Relaxed structures: Ga3AlAsSb3

One point defect at a time was put into strained Ga3AlAsSb3: Ga-on-Al antisite; Ga vacancy (site 2 of 3); Sb vacancy (site 3 of 3). The perfect cell has 32 atoms. Its lattice was held, and the atoms relaxed.

Ga3AlAsSb3 (R3m), under -1.5% of biaxial strain in the (0001) plane (on the ordered crystal's own axes), relaxed in PBEsol (VASP):
{"group": "R3m", "cell": {"a": 4.187, "c": 41.897}, "sites": [["Al", "3a", 0, 0, 0.0036], ["As", "3a", 0, 0, 0.6877], ["Ga", "3a", 0, 0, 0.2505], ["Ga", "3a", 0, 0, 0.4986], ["Ga", "3a", 0, 0, 0.7464], ["Sb", "3a", 0, 0, 0.1877], ["Sb", "3a", 0, 0, 0.4357], ["Sb", "3a", 0, 0, 0.9399]]}

A neutral Ga-on-Al antisite in Ga3AlAsSb3 (R3m), under -1.5% of biaxial strain in the (0001) plane (on the ordered crystal's own axes), 32-atom cell, relaxed in PBEsol (VASP):
{"group": "R3m", "cell": {"a": 8.375, "c": 41.897}, "sites": [["Al", "9b", 0.1668, 0.3336, 0.8296], ["As", "3a", 0, 0, 0.8124], ["As", "9b", 0.1669, 0.3337, 0.1457], ["Ga", "3a", 0, 0, 0.0016], ["Ga", "3a", 0, 0, 0.2494], ["Ga", "3a", 0, 0, 0.4969], ["Ga", "3a", 0, 0, 0.7536], ["Ga", "9b", 0.1667, 0.3334, 0.3348], ["Ga", "9b", 0.1668, 0.3337, 0.087], ["Ga", "9b", 0.1669, 0.3338, 0.5827], ["Sb", "3a", 0, 0, 0.0645], ["Sb", "3a", 0, 0, 0.3123], ["Sb", "3a", 0, 0, 0.5603], ["Sb", "9b", 0.1667, 0.3333, 0.3976], ["Sb", "9b", 0.1667, 0.3334, 0.6456], ["Sb", "9b", 0.1667, 0.3335, 0.8933]]}

A neutral Ga vacancy (site 2 of 3) in Ga3AlAsSb3 (R3m), under -1.5% of biaxial strain in the (0001) plane (on the ordered crystal's own axes), 32-atom cell, relaxed in PBEsol (VASP):
{"group": "R3m", "cell": {"a": 8.375, "c": 41.897}, "sites": [["Al", "3a", 0, 0, 0.9967], ["Al", "9b", 0.0003, 0.5001, 0.9964], ["As", "3a", 0, 0, 0.3119], ["As", "9b", 0.0008, 0.5004, 0.312], ["Ga", "3a", 0, 0, 0.2528], ["Ga", "3a", 0, 0, 0.7502], ["Ga", "9b", 0.0145, 0.5072, 0.2527], ["Ga", "9b", 0.1675, 0.335, 0.0859], ["Ga", "9b", 0.1729, 0.3457, 0.8328], ["Sb", "3a", 0, 0, 0.062], ["Sb", "3a", 0, 0, 0.5554], ["Sb", "3a", 0, 0, 0.8131], ["Sb", "9b", 0.0024, 0.5012, 0.0605], ["Sb", "9b", 0.0037, 0.5018, 0.5632], ["Sb", "9b", 0.1911, 0.3823, 0.1487]]}

A neutral Sb vacancy (site 3 of 3) in Ga3AlAsSb3 (R3m), under -1.5% of biaxial strain in the (0001) plane (on the ordered crystal's own axes), 32-atom cell, relaxed in PBEsol (VASP):
{"group": "R3m", "cell": {"a": 8.375, "c": 41.897}, "sites": [["Al", "3a", 0, 0, 0.4934], ["Al", "9b", 0.0049, 0.5024, 0.5002], ["As", "3a", 0, 0, 0.8133], ["As", "9b", 0.0034, 0.5017, 0.8146], ["Ga", "3a", 0, 0, 0.2461], ["Ga", "3a", 0, 0, 0.7548], ["Ga", "3a", 0, 0, 0.9981], ["Ga", "9b", 0.0007, 0.5004, 0.755], ["Ga", "9b", 0.079, 0.5395, 0.2445], ["Ga", "9b", 0.1672, 0.3345, 0.3349], ["Sb", "3a", 0, 0, 0.0635], ["Sb", "3a", 0, 0, 0.3106], ["Sb", "9b", 0.0003, 0.5001, 0.0646], ["Sb", "9b", 0.0065, 0.5032, 0.3092], ["Sb", "9b", 0.0157, 0.5079, 0.5636]]}
